Computed properties of Hf4SnBN4 (I4/m)

This crystal was derived from Hf5BN4 (I4/m) by replacing 20% of the Hf by Zr in an ordered pattern, then replacing Zr by Sn.

r2SCAN: meta-GGA DFT (VASP), gave the structure
RPA@r2SCAN: random-phase approximation (VASP), at the r2SCAN geometry
MACE-MPA-0: machine-learned potential, relaxed for itself

Computing times, on virtual CPUs of a shared Intel Xeon server
Method | k-points | One run
r2SCAN (VASP) | 8×8×8 | not given
r2SCAN (GPAW) | 8×8×8 | 6.3 min on 8 CPUs
revTPSS (VASP) | 8×8×8 | not given
SCAN+rVV10 (VASP) | 8×8×8 | not given
RPA@r2SCAN (VASP) | n/a | not given
MACE-MPA-0 | n/a | under 1 s on 1 CPU
One run is the wall time to compute the 10-atom cell from scratch, at fixed geometry with those k-points, plus any analysis of its bands, orbitals and charges, which differs between methods. The RPA's time for a cell covers about twenty starts of its program, on the primitive cell and several k-meshes, which count as one run.

The RPA's numerical error is about 5 meV per atom in a crystal with a clear gap and 15 in one without, or at times three times that, so it doesn't resolve smaller differences. The density of states is a broadened average over interpolated bands, and can be 20% or more from the value at the Fermi level itself.

The crystal is tetragonal (I4/m). Its primitive cell in fractional coordinates:
a, b, c = 5.728, 5.728, 5.728 Å; α, β, γ = 98.79°, 98.79°, 133.98°
B 0.5 0.5 0
N 0.1053 0.6838 0.7891
N 0.8947 0.3162 0.2109
N 0.3162 0.1053 0.4215
N 0.6838 0.8947 0.5785
Sn 0 0 0
Hf 0.196 0.3939 0.5899
Hf 0.804 0.6061 0.4101
Hf 0.6061 0.196 0.8021
Hf 0.3939 0.804 0.1979

At 0 K, MACE-MPA-0 finds no imaginary vibration in a supercell of 80 atoms.

Method | Formation energy (eV/atom) | Volume per atom (Å³) | Bulk modulus (GPa) | Density of states at E_F (states/eV per atom)
r2SCAN | −1.227 | 12.44 | n/a | 0.26
RPA@r2SCAN | −1.072 | n/a | n/a | n/a
MACE-MPA-0 | −1.157 | 12.51 | 164 | n/a

It has no band gap in r2SCAN. Local-orbital vdW-DF2 in the program SIESTA disagrees on the volume per atom, giving 13.68 Å³.